Relaxed structures: MgZn4Se4Te

Films of MgZn4Se4Te with (010) faces were cut to different thicknesses. Each has the bulk's composition, and bare surfaces. Indices refer to the conventional cell of the ordered crystal (Cm). The in-plane lattice was held at the bulk's, and all atoms relaxed.

MgZn4Se4Te (Cm), relaxed in r2SCAN+D3(BJ):
{"group": "Cm", "cell": {"a": 13.575, "b": 4.089, "c": 10.018, "beta": 119.75}, "sites": [["Mg", "2a", 0.3031, 0.5, 0.2038], ["Se", "2a", 0.0047, 0, 0.2427], ["Se", "2a", 0.1973, 0, 0.048], ["Se", "2a", 0.299, 0.5, 0.457], ["Se", "2a", 0.4017, 0, 0.8555], ["Te", "2a", 0.0965, 0.5, 0.6457], ["Zn", "2a", 0.0007, 0, 0.9953], ["Zn", "2a", 0.0996, 0.5, 0.3866], ["Zn", "2a", 0.2073, 0, 0.8113], ["Zn", "2a", 0.39, 0, 0.604]]}

The (010) surface of MgZn4Se4Te (Cm), 4.1 Å film, relaxed in HSE06:
20
Lattice="12.3693 -0.002 0 -2.7206 9.7559 0 0 0 15.0446" pbc="T T F"
Te 9.983 5.311 6.118
Se 8.437 1.444 6.219
Se 4.223 7.134 6.343
Se 2.971 3.298 6.427
Se -1.089 9.254 6.473
Zn 10.118 2.902 7.12
Zn 4.589 4.905 7.184
Mg 5.86 8.866 7.184
Zn 3.242 1.084 7.327
Zn -0.771 7.01 7.273
Zn 8.066 5.961 7.718
Zn 6.774 2.131 7.772
Zn 12.134 0.026 7.86
Mg 1.035 3.989 7.86
Zn 2.573 7.781 7.925
Se 6.456 4.375 8.571
Se 7.796 8.175 8.617
Se -0.602 2.257 8.701
Se 0.892 6.323 8.826
Te 5.159 0.434 8.926

The (010) surface of MgZn4Se4Te (Cm), 4.1 Å film, relaxed in PBEsol:
20
Lattice="12.2473 -0.003 0 -2.6946 9.6559 0 0 0 15.0446" pbc="T T F"
Se 8.38 1.449 6.185
Te 9.913 5.254 6.172
Se 4.172 7.039 6.297
Se 2.933 3.258 6.399
Se -1.089 9.156 6.488
Zn 10.026 2.862 7.166
Zn 4.533 4.844 7.173
Mg 5.765 8.787 7.212
Zn 3.206 1.078 7.324
Zn -0.749 6.951 7.327
Zn 6.722 2.122 7.718
Zn 7.982 5.904 7.721
Mg 0.989 3.96 7.832
Zn 12.004 0.015 7.872
Zn 2.555 7.692 7.879
Se 6.382 4.326 8.557
Se 7.709 8.085 8.645
Se -0.604 2.213 8.748
Te 5.137 0.428 8.873
Se 0.91 6.278 8.86

The (010) surface of MgZn4Se4Te (Cm), 4.1 Å film, relaxed in r2SCAN:
20
Lattice="12.3143 -0.0034 0 -2.7096 9.7032 0 0 0 15.0446" pbc="T T F"
Te 9.948 5.282 6.123
Se 8.4 1.443 6.213
Se 4.193 7.085 6.343
Se 2.966 3.274 6.432
Se -1.08 9.205 6.483
Zn 10.068 2.886 7.128
Zn 4.567 4.875 7.19
Mg 5.82 8.821 7.196
Zn 3.231 1.077 7.335
Zn -0.767 6.976 7.286
Zn 8.034 5.927 7.709
Zn 6.745 2.122 7.759
Mg 1.018 3.971 7.849
Zn 12.079 0.022 7.855
Zn 2.556 7.739 7.917
Se 6.432 4.352 8.562
Se 7.768 8.124 8.613
Se -0.609 2.235 8.701
Se 0.888 6.297 8.831
Te 5.145 0.432 8.921

The (010) surface of MgZn4Se4Te (Cm), 6.1 Å film, relaxed in HSE06:
30
Lattice="12.3693 -0.002 0 -2.7206 9.7559 0 0 0 17.0892" pbc="T T F"
Te 9.662 5.391 6.213
Se 2.811 3.412 6.346
Se 8.293 1.488 6.376
Se 4.163 7.158 6.393
Se -1.359 9.323 6.398
Mg 6.024 8.804 6.801
Zn 3.141 1.107 6.873
Zn 10.112 2.941 6.896
Zn 4.624 4.867 6.931
Zn -0.835 7.038 6.912
Te 5.016 0.411 8.545
Zn 7.191 1.941 8.545
Se -0.578 2.326 8.545
Mg 1.514 3.864 8.545
Se 6.375 4.329 8.545
Zn 8.417 5.815 8.545
Se 0.84 6.371 8.545
Zn 3.036 7.601 8.545
Se 7.778 8.232 8.545
Zn -2.541 9.68 8.545
Zn 3.141 1.107 10.216
Zn 10.112 2.941 10.193
Zn 4.624 4.867 10.158
Zn -0.835 7.038 10.177
Mg 6.024 8.804 10.288
Se 8.293 1.488 10.713
Se 2.811 3.412 10.743
Se 4.163 7.158 10.696
Se -1.359 9.323 10.692
Te 9.662 5.391 10.876

The (010) surface of MgZn4Se4Te (Cm), 6.1 Å film, relaxed in PBEsol:
30
Lattice="12.2473 -0.003 0 -2.6946 9.6559 0 0 0 17.0892" pbc="T T F"
Te 9.564 5.341 6.233
Se 2.797 3.366 6.34
Se 8.19 1.502 6.375
Se 4.092 7.066 6.394
Se -1.351 9.234 6.407
Mg 5.95 8.717 6.821
Zn 3.106 1.093 6.931
Zn 9.998 2.919 6.946
Zn 4.573 4.81 6.983
Zn -0.844 6.975 6.964
Te 4.996 0.398 8.545
Zn 7.142 1.924 8.545
Se -0.569 2.28 8.545
Mg 1.519 3.814 8.545
Se 6.335 4.284 8.545
Zn 8.354 5.752 8.545
Se 0.846 6.316 8.545
Zn 3.029 7.513 8.545
Se 7.721 8.14 8.545
Zn -2.499 9.567 8.545
Zn 9.998 2.919 10.143
Zn 4.573 4.81 10.107
Zn -0.844 6.975 10.125
Zn 3.106 1.093 10.158
Mg 5.95 8.717 10.268
Se 8.19 1.502 10.714
Se 2.797 3.366 10.749
Se 4.092 7.066 10.696
Se -1.351 9.234 10.682
Te 9.564 5.341 10.856

The (010) surface of MgZn4Se4Te (Cm), 6.1 Å film, relaxed in r2SCAN:
30
Lattice="12.3143 -0.0034 0 -2.7096 9.7032 0 0 0 17.0892" pbc="T T F"
Te 9.622 5.364 6.219
Se 8.253 1.489 6.38
Se 2.806 3.387 6.352
Se 4.138 7.106 6.398
Se -1.355 9.278 6.407
Mg 6 8.752 6.798
Zn 3.12 1.101 6.906
Zn 10.056 2.93 6.921
Zn -0.844 7.008 6.94
Zn 4.599 4.834 6.96
Te 5.004 0.405 8.545
Zn 7.167 1.931 8.545
Se -0.58 2.306 8.545
Mg 1.505 3.843 8.545
Se 6.358 4.304 8.545
Zn 8.391 5.781 8.545
Se 0.838 6.345 8.545
Zn 3.032 7.555 8.545
Se 7.749 8.183 8.545
Zn -2.528 9.624 8.545
Zn 4.599 4.834 10.129
Zn -0.844 7.008 10.149
Zn 3.12 1.101 10.183
Zn 10.056 2.93 10.168
Mg 6 8.752 10.291
Se 8.253 1.489 10.709
Se 2.806 3.387 10.737
Se 4.138 7.106 10.691
Se -1.355 9.278 10.682
Te 9.622 5.364 10.87

The (010) surface of MgZn4Se4Te (Cm), 8.2 Å film, relaxed in HSE06:
40
Lattice="12.3693 -0.002 0 -2.7206 9.7559 0 0 0 19.1338" pbc="T T F"
Se 2.818 3.403 6.247
Te 9.699 5.373 6.154
Se 8.297 1.519 6.347
Se 4.151 7.168 6.343
Se -1.367 9.299 6.386
Zn 3.09 1.119 6.909
Zn 10.087 2.957 7.015
Zn 4.558 4.886 6.981
Zn -0.874 7.033 7.02
Mg 5.92 8.856 6.963
Zn 8.321 5.85 8.349
Zn 7.078 2.02 8.391
Mg 1.474 3.858 8.365
Zn 2.914 7.638 8.38
Zn -2.601 9.69 8.455
Te 4.949 0.442 8.571
Se -0.598 2.321 8.629
Se 6.304 4.381 8.579
Se 0.806 6.353 8.617
Se 7.729 8.253 8.622
Se 8.351 1.474 10.517
Se 2.905 3.376 10.512
Se 4.227 7.198 10.505
Te 9.773 5.319 10.563
Se -1.24 9.26 10.555
Zn 4.944 4.811 10.679
Zn -0.467 6.899 10.743
Zn 3.497 0.973 10.785
Zn 10.459 2.759 10.754
Mg 6.298 8.735 10.769
Zn 6.671 2.154 12.114
Zn 2.542 7.836 12.118
Zn 12.103 0.008 12.153
Mg 1.096 3.979 12.171
Zn 7.915 5.996 12.225
Se 6.178 4.42 12.748
Se 11.696 2.289 12.791
Se 0.752 6.398 12.787
Se 7.642 8.28 12.886
Te 4.875 0.496 12.98

The (010) surface of MgZn4Se4Te (Cm), 8.2 Å film, relaxed in PBEsol:
40
Lattice="12.2473 -0.003 0 -2.6946 9.6559 0 0 0 19.1338" pbc="T T F"
Se 2.815 3.355 6.232
Te 9.604 5.32 6.192
Se 8.198 1.529 6.354
Se 4.082 7.078 6.353
Se -1.362 9.21 6.406
Zn 3.056 1.107 6.958
Zn 4.506 4.833 7.031
Mg 5.827 8.775 7.036
Zn 9.969 2.932 7.078
Zn -0.885 6.974 7.082
Mg 1.472 3.812 8.346
Zn 7.014 2.006 8.397
Zn 8.255 5.784 8.373
Zn 2.892 7.552 8.389
Zn -2.562 9.582 8.472
Te 4.916 0.432 8.581
Se 6.254 4.341 8.595
Se 0.799 6.297 8.642
Se 7.675 8.159 8.649
Se -0.594 2.282 8.65
Se 8.27 1.468 10.492
Se 2.898 3.333 10.485
Se 4.182 7.108 10.484
Se -1.217 9.17 10.539
Te 9.692 5.259 10.553
Zn 10.362 2.723 10.744
Zn 4.909 4.753 10.662
Zn -0.457 6.836 10.737
Zn 3.479 0.958 10.761
Mg 6.249 8.638 10.788
Zn 11.977 0.003 12.102
Zn 6.586 2.144 12.052
Mg 1.051 3.949 12.098
Zn 2.498 7.762 12.056
Zn 7.832 5.933 12.175
Se 6.109 4.38 12.728
Se 11.553 2.248 12.781
Se 0.727 6.358 12.78
Te 4.828 0.494 12.942
Se 7.592 8.182 12.901

The (010) surface of MgZn4Se4Te (Cm), 8.2 Å film, relaxed in r2SCAN:
40
Lattice="12.3143 -0.0034 0 -2.7096 9.7032 0 0 0 19.1338" pbc="T T F"
Te 9.656 5.346 6.171
Se 2.816 3.378 6.251
Se 8.256 1.52 6.358
Se 4.125 7.117 6.353
Se -1.367 9.254 6.402
Zn 3.068 1.114 6.934
Zn 10.031 2.946 7.044
Zn 4.533 4.855 7.005
Zn -0.884 7.005 7.049
Mg 5.894 8.805 6.969
Zn 7.051 2.01 8.399
Mg 1.468 3.835 8.364
Zn 8.294 5.814 8.365
Zn 2.906 7.594 8.386
Zn -2.586 9.633 8.468
Te 4.933 0.438 8.567
Se -0.6 2.301 8.634
Se 6.282 4.359 8.582
Se 0.802 6.326 8.62
Se 7.701 8.204 8.628
Se 8.314 1.473 10.514
Se 2.898 3.354 10.506
Se 4.203 7.151 10.5
Te 9.735 5.288 10.566
Se -1.23 9.212 10.551
Zn 10.418 2.74 10.748
Zn 4.926 4.779 10.665
Zn -0.461 6.864 10.734
Zn 3.492 0.964 10.769
Mg 6.27 8.685 10.77
Zn 12.045 0.002 12.128
Zn 6.628 2.151 12.085
Zn 2.519 7.799 12.089
Mg 1.092 3.955 12.165
Zn 7.871 5.964 12.2
Se 6.145 4.401 12.732
Se 11.637 2.264 12.781
Se 0.744 6.373 12.776
Se 7.618 8.228 12.883
Te 4.854 0.496 12.963

The (010) surface of MgZn4Se4Te (Cm), 8.2 Å film, relaxed in r2SCAN+D3(BJ):
40
Lattice="12.2354 -0.0002 0 -2.6898 9.6501 0 0 0 19.1338" pbc="T T F"
Se 2.792 3.363 6.243
Te 9.591 5.321 6.166
Se 8.198 1.515 6.35
Se 4.096 7.083 6.343
Se -1.365 9.205 6.397
Zn 3.048 1.109 6.938
Zn 9.969 2.931 7.05
Zn 4.507 4.83 7.007
Mg 5.862 8.759 6.973
Zn -0.876 6.966 7.054
Zn 7.012 2 8.397
Mg 1.462 3.814 8.36
Zn 8.248 5.783 8.364
Zn 2.895 7.552 8.383
Zn -2.563 9.578 8.47
Te 4.901 0.436 8.574
Se -0.594 2.289 8.643
Se 6.243 4.337 8.587
Se 0.799 6.291 8.627
Se 7.653 8.162 8.639
Se 8.261 1.466 10.506
Se 2.88 3.337 10.495
Se 4.179 7.113 10.491
Se -1.219 9.162 10.547
Te 9.674 5.261 10.56
Zn 4.9 4.753 10.663
Zn -0.451 6.825 10.736
Zn 3.475 0.959 10.77
Zn 10.358 2.727 10.751
Mg 6.234 8.639 10.774
Zn 11.969 0.005 12.127
Zn 6.587 2.141 12.079
Zn 2.506 7.757 12.084
Mg 1.089 3.934 12.161
Zn 7.821 5.934 12.196
Se 6.098 4.38 12.737
Se 11.558 2.258 12.79
Se 0.735 6.34 12.784
Se 7.565 8.188 12.891
Te 4.818 0.496 12.968
